Crystal record: CdIn2SnO6 (P-3m1)

CdIn2SnO6 was derived from CdAl2SnO6 (P-3m1; itself made from InAlO3 by substitution) by replacing Al by In.

The geometry is from r2SCAN+D3(BJ) (VASP, 520 eV cutoff) under symmetry constraints. Single-point runs followed with the hybrid HSE06 (VASP). Values from rev-vdW-DF2 (VASP) and the machine-learned potential MACE-MPA-0+D3(BJ) follow a separate relaxation.

Computing times, on virtual CPUs of a shared Intel Xeon server
Method | k-points | One run
r2SCAN+D3(BJ) (VASP) | 9×9×2 | not given
r2SCAN+D3(BJ) (GPAW) | 9×9×2 | 2.7 min on 8 CPUs
rev-vdW-DF2 (VASP) | 9×9×2 | not given
r2SCAN+rVV10 (VASP) | 9×9×2 | not given
HSE06 (VASP) | 5×5×1 | not given
MACE-MPA-0+D3(BJ) | n/a | under 1 s on 1 CPU
One run is the wall time to compute the 10-atom cell from scratch, at fixed geometry with those k-points, plus any analysis of its bands, orbitals and charges, which differs between methods.

The cell's proportions changed by 23% as it relaxed.

The crystal is trigonal, P-3m1 (No. 164), with a = 3.560 Å, c = 12.146 Å. Its sites are O 2c (0, 0, 0.3042), 2d (2/3, 1/3, 0.0925), 2d (2/3, 1/3, 0.4404); In 2d (2/3, 1/3, 0.2566); Cd 1a (0, 0, 0); Sn 1b (0, 0, 1/2). Cd has 6 O at 2.34 Å; In has 5 O at 1.99 to 2.23 Å; Sn has 8 O at 2.18 to 2.38 Å.

Property | Method and value
Band gap (eV) | r2SCAN+D3(BJ) gives 0.00, HSE06 gives 0.72, rev-vdW-DF2 gives 0.00
Formation energy (eV/atom) | r2SCAN+D3(BJ) gives −1.592, rev-vdW-DF2 gives −1.485, MACE-MPA-0+D3(BJ) gives −1.558
Volume per atom (Å³) | r2SCAN+D3(BJ) gives 13.33, rev-vdW-DF2 gives 13.69, MACE-MPA-0+D3(BJ) gives 13.48
Bulk modulus (GPa) | MACE-MPA-0+D3(BJ) gives 147

It has no band gap in r2SCAN+D3(BJ).

At 0 K, MACE-MPA-0+D3(BJ) finds no imaginary vibration in a supercell of 40 atoms.